Relaxed structures: InGaN2

In InGaN2, every In atom was replaced by Al, Sc, Y or Sb. Each began in the structure of InGaN2, and the atoms and the lattice relaxed within its symmetry.

ScGaN2 (P3m1), held on the lattice of InGaN2, relaxed in PBEsol (VASP):
{"group": "P3m1", "cell": {"a": 3.354, "c": 5.5}, "sites": [["Ga", "1a", 0, 0, 0.4949], ["N", "1a", 0, 0, 0.1336], ["N", "1b", "1/3", "2/3", 0.6077], ["Sc", "1b", "1/3", "2/3", 0.0054]]}
